Magnetic moments of Fe4SiO8 (P-1)

The starting structure is that of Ga4GeO8 (C2/m), with Ga replaced by Fe, and Ge replaced by Si.

Method
VASP relaxed the atoms and the lattice in PBE+U, with PBE PAW potentials (O, Si, Fe_pv), a 520 eV cutoff, Gaussian smearing of 0.05 eV, U = 5.3 eV on Fe d and 4×4×3 k-points along the computed cell's own vectors. r2SCAN was run once at that geometry, with no U, from the same starting spins. The spins are collinear and spin–orbit coupling is left out, so no moment has an orbital part. An atom's moment is the part within a sphere round it, so the atoms' moments needn't add up to the cell's. In a test, such moments on V to Ni lay typically 0.2 to 0.4 μB from measured ordered moments. In a test, a search of spin orders like the one below ended with antiparallel spins for three in four known antiferromagnets, and with parallel ones for seven in eight ferromagnets.

Computing times, on virtual CPUs of a shared Intel Xeon server
Method | k-points | Work | Runs | Total CPU time
PBE+U (VASP) | 4×4×3 | 1 cell of 26 atoms, relaxed | 7 | 4.9 h
r2SCAN (VASP) | 4×4×3 | 1 cell of 26 atoms, fixed geometry | 1 | 85 min
A total includes any relaxation, mostly from another method's geometry, and further runs for band edges, spin states, other properties or references, whose cells and meshes can differ.

The relaxed crystal lies within 0.1 Å of the higher symmetry C2/m. In a test of crystals so near a higher symmetry, about one in twenty had stopped over 1 meV per atom short of its minimum. The PBE+U formation energy is against the pure elements, each relaxed by the same method but with no U on Fe. It includes the fitted corrections of Wang et al. (2021) that the Materials Project uses: −0.687 eV for each O and −2.256 eV for each Fe. In a test on known compounds, such values lay typically 0.05 eV per atom from measured enthalpies, and over 0.18 in one case of ten. It doesn't show whether the crystal is stable against other compounds.

Structure
The crystal is triclinic (P-1). Its 26-atom cell in POSCAR format:
Fe4SiO8
1.0
-0.0114 -5.9926 0.0117
-6.3572 1.4861 0.0162
-0.7112 -1.4845 -7.7146
O Si Fe
16 2 8
Direct
0.2903 0.4707 0.2994
0.7097 0.5293 0.7006
0.1896 0.8259 0.0692
0.8104 0.1741 0.9308
0.0935 0.8311 0.4617
0.0245 0.9012 0.7982
0.9755 0.0988 0.2018
0.9065 0.1689 0.5383
0.7903 0.4707 0.2994
0.2097 0.5293 0.7006
0.6896 0.8259 0.0692
0.3104 0.1741 0.9308
0.5935 0.8311 0.4617
0.5245 0.9012 0.7982
0.4755 0.0988 0.2018
0.4065 0.1689 0.5383
0 0 0
0.5 0 0
0.0901 0.6447 0.2781
0.9099 0.3553 0.7219
0.202 0.1527 0.3557
0.798 0.8473 0.6443
0.5901 0.6447 0.2781
0.4099 0.3553 0.7219
0.702 0.1527 0.3557
0.298 0.8473 0.6443

Spin moments in μB, in the same order of atoms:
PBE+U: −0.05 0.05 0.14 −0.14 0.04 0.00 0.00 −0.04 0.05 −0.05 −0.14 0.14 −0.04 0.00 0.00 0.04 0.00 0.00 4.17 −4.17 −4.30 4.30 −4.17 4.17 4.30 −4.30
r2SCAN: −0.06 0.06 0.18 −0.18 0.05 0.00 0.00 −0.05 0.06 −0.06 −0.18 0.18 −0.05 0.00 0.00 0.05 0.00 0.00 3.91 −3.91 −4.10 4.10 −3.91 3.91 4.10 −4.10

Results
Net spin moment of the 26-atom cell: PBE+U gives 0.00 μB, r2SCAN gives 0.00 μB
Formation energy: PBE+U gives −1.950 eV/atom
Volume: PBE+U gives 11.32 Å³ per atom

In PBE+U the state given has antiparallel spins that cancel, and a gap at the computed k-points. Its spins started with sizes of 5 μB on Fe. The cell was doubled to hold this order. The crystal was first relaxed from a start with parallel spins, and two other patterns of signs were then tried at that geometry. The lower lay 153 meV per atom of Fe below the first state, so it was relaxed in its turn and is the one given. The first had parallel spins, with a net moment of 40.00 μB for this cell. An order that wasn't tried may lie lower. The relaxation kept the symmetry of the atoms and their starting spins. Any distortions of under 0.02 Å were then averaged out. The crystal started in the space group C2/m and ended in P-1. That change may belong to this one state at 0 K, and need not be seen in a sample.